Crystal record: MnCu6Fe2F18 (P321)

The starting structure is that of Li2MnF6 (P321), with the Mn on one of its sites replaced by Fe, and Li replaced by Cu.

VASP relaxed the atoms and the lattice in PBE+U, with PBE PAW potentials (F, Mn_pv, Fe_pv, Cu), a 520 eV cutoff, Gaussian smearing of 0.05 eV, U = 3.9 eV on Mn d, U = 5.3 eV on Fe d and 3×3×5 k-points along the computed cell's own vectors. r2SCAN was run once at that geometry, with no U, from the same starting spins. The spins are collinear and spin–orbit coupling is left out, so no moment has an orbital part. An atom's moment is the part within a sphere round it, so the atoms' moments needn't add up to the cell's. In a test, such moments on V to Ni lay typically 0.2 to 0.4 μB from measured ordered moments. In a test, a search of spin orders like the one below ended with antiparallel spins for three in four known antiferromagnets, and with parallel ones for seven in eight ferromagnets.

Computing times, on virtual CPUs of a shared server
Method | k-points | Work | Runs | Total CPU time
PBE+U (VASP) | 3×3×5 | 1 cell of 27 atoms, relaxed | 12 | 15 h
r2SCAN (VASP) | 3×3×5 | 1 cell of 27 atoms, fixed geometry | 1 | 2.8 h
A total includes any relaxation, mostly from another method's geometry, and further runs for band edges, spin states, other properties or references, whose cells and meshes can differ.

In a metal, r2SCAN tends to overstate moments. The PBE+U formation energy is against the pure elements, each relaxed by the same method but with no U on Mn or Fe. It includes the fitted corrections of Wang et al. (2021) that the Materials Project uses: −0.462 eV for each F, −1.668 eV for each Mn and −2.256 eV for each Fe. In a test on known compounds, such values lay typically 0.05 eV per atom from measured enthalpies, and over 0.18 in one case of ten. It doesn't show whether the crystal is stable against other compounds.

Property | Method and value
Net spin moment of the 27-atom cell | PBE+U gives 11.00 μB, r2SCAN gives 10.94 μB
Formation energy | PBE+U gives −2.117 eV/atom
Volume | PBE+U gives 12.71 Å³ per atom

In PBE+U the state given has antiparallel spins that don't cancel, and no gap or one of under 0.1 eV. Its spins started with sizes of 5 μB on Mn, 5 μB on Fe and 1 μB on Cu. The crystal was first relaxed from a start with parallel spins, and two other patterns of signs were then tried at that geometry. The lower lay 6 meV per atom of Cu, Fe or Mn below the first state, so it was relaxed in its turn and is the one given. The first had parallel spins, with a net moment of 19.00 μB for this cell. So small a difference leaves the true order open. The relaxation kept the symmetry of the atoms and their starting spins. Any distortions of under 0.02 Å were then averaged out.

The crystal is trigonal, P321 (No. 150), with a = 9.048 Å, c = 4.839 Å. These and the sites are of the conventional cell, and the computed one has 27 atoms.

Element | Site | Position | Spin moment in PBE+U (μB) | Spin moment in r2SCAN (μB)
F | 6g | 0.2359, 0.1309, 0.2186 | −0.04 | −0.02
F | 6g | 0.2218, 0.4595, 0.3190 | 0.05 | 0.07
F | 6g | 0.5603, 0.1213, 0.2315 | 0.04 | 0.06
Mn | 1a | 0, 0, 0 | 4.66 | 4.57
Fe | 2d | 2/3, 1/3, 0.4517 | 4.40 | 4.25
Cu | 3e | 0, 0.6508, 0 | −0.53 | −0.56
Cu | 3f | 0, 0.3070, 1/2 | −0.50 | −0.50